Crystal record: HfW3Se7Te (P3m1)

HfW3Se7Te was modelled from NbW3Se7Te (P3m1; itself made from WSe2 by substitution) by replacing Nb by Hf.

How was it computed?
Our DFT code relaxed the cell in r2SCAN+D3(BJ), with our DFT code's soft PAW datasets, plane waves to 500 eV, Gaussian smearing of 0.1 eV. A copy was also relaxed with the hybrid HSE06+D3(BJ) (our DFT code) and rVV10 (our DFT code).

Computing times, on virtual CPUs of a shared AMD EPYC server
Method | k-points | One run
r2SCAN+D3(BJ) (our DFT code) | 12×12×1 | 2.1 min on 1 CPU
rVV10 (our DFT code) | 12×12×1 | 52 s on 1 CPU
r2SCAN+SOC (VASP) | 12×12×1 | not given
mBEEF (VASP) | 12×12×1 | not given
r2SCAN+rVV10 (VASP) | 12×12×1 | not given
HSE06+D3(BJ) (our DFT code) | 11×11×1 | 86 s on 8 CPUs
One run is the wall time to compute the 12-atom cell from scratch, at fixed geometry with those k-points, plus any analysis of its bands, orbitals and charges, which differs between methods.

HSE06+D3(BJ) (our DFT code): In tests on layered crystals, this functional made a layer's own lattice about 1% too small, and put the layers about 3% too close. HSE06+D3(BJ) tends to make a metal's bands too wide and its moments too large, so a GGA is often nearer to measurement. The density of states is a broadened average over interpolated bands, and can be 20% or more from the value at the Fermi level itself.

What does the calculation predict?
Property | Method and value
Formation energy (eV/atom) | r2SCAN+D3(BJ) gives −0.677, HSE06+D3(BJ) gives −0.682, rVV10 gives −0.510
Volume per atom (Å³) | r2SCAN+D3(BJ) gives 22.11, HSE06+D3(BJ) gives 20.45, rVV10 gives 22.97
Bulk modulus (GPa) | rVV10 gives 47
Density of states within 0.4 eV of E_F (states/eV per atom) | r2SCAN+D3(BJ) gives 0.13, HSE06+D3(BJ) gives 0.10, rVV10 gives 0.18

It has no band gap in r2SCAN+D3(BJ), and the states at the Fermi level are mainly Hf d, W d and Se p. It has none in HSE06+D3(BJ) either.

What is known of its stability?
At 0 K, r2SCAN+D3(BJ) finds no imaginary vibration at the zone centre.

Where are the atoms?
The crystal is trigonal (P3m1). Its primitive cell in fractional coordinates:
a, b, c = 3.415, 3.415, 26.272 Å; α, β, γ = 90°, 90°, 120°
Se 0.3333 0.6667 0.4401
Se 0.6667 0.3333 0.1948
Se 0.3333 0.6667 0.3166
Se 0.6667 0.3333 0.0634
Se 0.6667 0.3333 0.6851
Se 0.3333 0.6667 0.8048
Se 0.6667 0.3333 0.5616
Hf 0.3333 0.6667 0.1293
Te 0.3333 0.6667 0.9367
W 0.6667 0.3333 0.3784
W 0.6667 0.3333 0.8658
W 0.3333 0.6667 0.6234